Orthorhombic BaCd2Sb2 from first principles

This crystal was derived from BaCa2As2 (Cmc21; itself made from Ba2CdAs2 by substitution) by replacing As by Sb, then replacing Ca by Cd.

How was it computed?
Structure relaxed by PBEsol in the program VASP. Relaxed separately: the machine-learned potential PET-OMat-S.

Computing times, on virtual CPUs of a shared server
Method | k-points | One run
PBEsol (VASP) | 6×4×6 | 4.1 min on 2 CPUs
PET-OMat-S | n/a | under 1 s on 1 CPU
One run is the wall time to compute the 10-atom cell from scratch, at fixed geometry with those k-points, plus any analysis of its bands, orbitals and charges, which differs between methods.

A machine-learned potential finds that this structure, once disturbed, distorts and gains at least 15 meV per atom. The density of states is a broadened average over interpolated bands, and can be 20% or more from the value at the Fermi level itself. In a related crystal, the density of states at E_F still moved on a denser k-mesh.

Where are the atoms?
Orthorhombic, Cmc21 (No. 36), with a = 4.561 Å, b = 18.778 Å, c = 7.112 Å
Cd 4a (0, 0.1060, 0.933), 4a (0, 0.5345, 0.231)
Sb 4a (0, 0.0460, 0.552), 4a (0, 0.6777, 0.077)
Ba 4a (0, 0.3153, 0.073)

What is known of its stability?
At 0 K, PET-OMat-S finds it unstable, with imaginary vibration at the zone centre (down to 40i cm⁻¹).

What does the calculation predict?
Property | PBEsol | PET-OMat-S
Formation energy (eV/atom) | −0.451 | −0.461
Volume per atom (Å³) | 30.45 | 32.57
Density of states at E_F (states/eV per atom) | 0.21 | n/a

It has no band gap in PBEsol.

What has been measured?
A sample of this composition has been made, with a cell that fits P-3m1 (Brechtel et al., 1979).